Relaxed structures: HgMg2Se2Te

In HgMg2Se2Te, a fraction x of the Se atoms was replaced by S. Every composition used one cell of 18 atoms with 6 of these sites, and the atoms and the lattice relaxed.

HgMg2Se2Te (P3m1), relaxed in HSE06 (VASP):
{"group": "P3m1", "cell": {"a": 4.371, "c": 10.651}, "sites": [["Hg", "1c", "2/3", "1/3", 0.3503], ["Mg", "1a", 0, 0, 0.9788], ["Mg", "1b", "1/3", "2/3", 0.6671], ["Se", "1b", "1/3", "2/3", 0.9103], ["Se", "1c", "2/3", "1/3", 0.6011], ["Te", "1a", 0, 0, 0.2424]]}

HgMg2Se2Te (P3m1), relaxed in PBEsol (VASP):
{"group": "P3m1", "cell": {"a": 4.362, "c": 10.572}, "sites": [["Hg", "1c", "2/3", "1/3", 0.3503], ["Mg", "1a", 0, 0, 0.9784], ["Mg", "1b", "1/3", "2/3", 0.6659], ["Se", "1b", "1/3", "2/3", 0.9107], ["Se", "1c", "2/3", "1/3", 0.6015], ["Te", "1a", 0, 0, 0.2432]]}

HgMg2Se2Te (P3m1), relaxed in r2SCAN (VASP):
{"group": "P3m1", "cell": {"a": 4.367, "c": 10.663}, "sites": [["Hg", "1c", "2/3", "1/3", 0.6489], ["Mg", "1a", 0, 0, 0.0217], ["Mg", "1b", "1/3", "2/3", 0.333], ["Se", "1b", "1/3", "2/3", 0.0901], ["Se", "1c", "2/3", "1/3", 0.3978], ["Te", "1a", 0, 0, 0.7585]]}

Hg3Mg6Se4S2Te3 (Cm), relaxed in PBEsol (VASP):
{"group": "Cm", "cell": {"a": 7.471, "b": 12.942, "c": 10.476, "beta": 90.03}, "sites": [["Hg", "2a", 0.0043, 0, 0.6404], ["Hg", "4b", 0.4985, 0.1645, 0.6481], ["Mg", "2a", 0.1539, 0.5, 0.0257], ["Mg", "2a", 0.3225, 0, 0.3299], ["Mg", "4b", 0.1722, 0.1608, 0.0252], ["Mg", "4b", 0.3391, 0.3389, 0.3362], ["S", "2a", 0.0015, 0, 0.3965], ["S", "2a", 0.3316, 0, 0.0932], ["Se", "4b", 0.3334, 0.3338, 0.0898], ["Se", "4b", 0.4995, 0.1661, 0.3958], ["Te", "2a", 0.1717, 0.5, 0.7584], ["Te", "4b", 0.1645, 0.1664, 0.7579]]}

Hg3Mg6Se4S2Te3 (Cm), relaxed in r2SCAN (VASP):
{"group": "Cm", "cell": {"a": 7.478, "b": 12.956, "c": 10.572, "beta": 90.04}, "sites": [["Hg", "2a", 0.0047, 0, 0.6395], ["Hg", "4b", 0.4988, 0.1645, 0.6475], ["Mg", "2a", 0.1543, 0.5, 0.0256], ["Mg", "2a", 0.3227, 0, 0.3285], ["Mg", "4b", 0.1718, 0.161, 0.0251], ["Mg", "4b", 0.3387, 0.3387, 0.3349], ["S", "2a", 0.0013, 0, 0.3953], ["S", "2a", 0.3316, 0, 0.0936], ["Se", "4b", 0.3333, 0.3338, 0.0908], ["Se", "4b", 0.4994, 0.166, 0.3956], ["Te", "2a", 0.1718, 0.5, 0.7601], ["Te", "4b", 0.1648, 0.1662, 0.7596]]}

HgMg2SeSTe (Cm), relaxed in PBEsol (VASP):
{"group": "Cm", "cell": {"a": 7.432, "b": 12.869, "c": 10.427, "beta": 90.04}, "sites": [["Hg", "2a", 0.1711, 0.5, 0.6389], ["Hg", "4b", 0.1654, 0.1687, 0.6481], ["Mg", "2a", 0.3442, 0, 0.3348], ["Mg", "2a", 0.4871, 0.5, 0.0282], ["Mg", "4b", 0.0054, 0.327, 0.0287], ["Mg", "4b", 0.3281, 0.3387, 0.3289], ["S", "2a", 0.168, 0.5, 0.3946], ["S", "4b", 0.3322, 0.334, 0.0921], ["Se", "2a", 0.3337, 0, 0.0881], ["Se", "4b", 0.1662, 0.1672, 0.3948], ["Te", "2a", 0.4993, 0.5, 0.7597], ["Te", "4b", 0.001, 0.336, 0.7602]]}

HgMg2SeSTe (Cm), relaxed in r2SCAN (VASP):
{"group": "Cm", "cell": {"a": 7.439, "b": 12.881, "c": 10.526, "beta": 90.04}, "sites": [["Hg", "2a", 0.3288, 0, 0.3616], ["Hg", "4b", 0.3343, 0.3313, 0.3528], ["Mg", "2a", 0.0126, 0, 0.9722], ["Mg", "2a", 0.1562, 0.5, 0.6661], ["Mg", "4b", 0.1719, 0.1615, 0.6722], ["Mg", "4b", 0.4949, 0.1727, 0.9716], ["S", "2a", 0.3321, 0, 0.6063], ["S", "4b", 0.1679, 0.166, 0.9071], ["Se", "2a", 0.1664, 0.5, 0.9104], ["Se", "4b", 0.334, 0.3327, 0.6055], ["Te", "2a", 0.0008, 0, 0.2387], ["Te", "4b", 0.4987, 0.1642, 0.2382]]}

Hg3Mg6SeS5Te3 (P31m), relaxed in PBEsol (VASP):
{"group": "P31m", "cell": {"a": 7.345, "c": 10.346}, "sites": [["Hg", "1a", 0, 0, 0.6477], ["Hg", "2b", "1/3", "2/3", 0.6373], ["Mg", "3c", 0, 0.344, 0.3308], ["Mg", "3c", 0, 0.6669, 0.0319], ["S", "2b", "1/3", "2/3", 0.3922], ["S", "3c", 0, 0.3345, 0.0929], ["Se", "1a", 0, 0, 0.3931], ["Te", "3c", 0, 0.6628, 0.7611]]}

Hg3Mg6SeS5Te3 (P31m), relaxed in r2SCAN (VASP):
{"group": "P31m", "cell": {"a": 7.352, "c": 10.445}, "sites": [["Hg", "1a", 0, 0, 0.6469], ["Hg", "2b", "1/3", "2/3", 0.6368], ["Mg", "3c", 0, 0.3437, 0.3297], ["Mg", "3c", 0, 0.6668, 0.0315], ["S", "2b", "1/3", "2/3", 0.3917], ["S", "3c", 0, 0.3345, 0.0938], ["Se", "1a", 0, 0, 0.3931], ["Te", "3c", 0, 0.663, 0.7627]]}

HgMg2S2Te (P3m1), relaxed in HSE06 (VASP):
{"group": "P3m1", "cell": {"a": 4.223, "c": 10.393}, "sites": [["Hg", "1c", "2/3", "1/3", 0.3624], ["Mg", "1a", 0, 0, 0.9687], ["Mg", "1b", "1/3", "2/3", 0.6678], ["S", "1b", "1/3", "2/3", 0.9048], ["S", "1c", "2/3", "1/3", 0.6075], ["Te", "1a", 0, 0, 0.2389]]}

HgMg2S2Te (P3m1), relaxed in PBEsol (VASP):
{"group": "P3m1", "cell": {"a": 4.214, "c": 10.309}, "sites": [["Hg", "1c", "2/3", "1/3", 0.3631], ["Mg", "1a", 0, 0, 0.9676], ["Mg", "1b", "1/3", "2/3", 0.6662], ["S", "1b", "1/3", "2/3", 0.9051], ["S", "1c", "2/3", "1/3", 0.6084], ["Te", "1a", 0, 0, 0.2396]]}

HgMg2S2Te (P3m1), relaxed in r2SCAN (VASP):
{"group": "P3m1", "cell": {"a": 4.219, "c": 10.409}, "sites": [["Hg", "1c", "2/3", "1/3", 0.6367], ["Mg", "1a", 0, 0, 0.0319], ["Mg", "1b", "1/3", "2/3", 0.3323], ["S", "1b", "1/3", "2/3", 0.0955], ["S", "1c", "2/3", "1/3", 0.3914], ["Te", "1a", 0, 0, 0.7621]]}
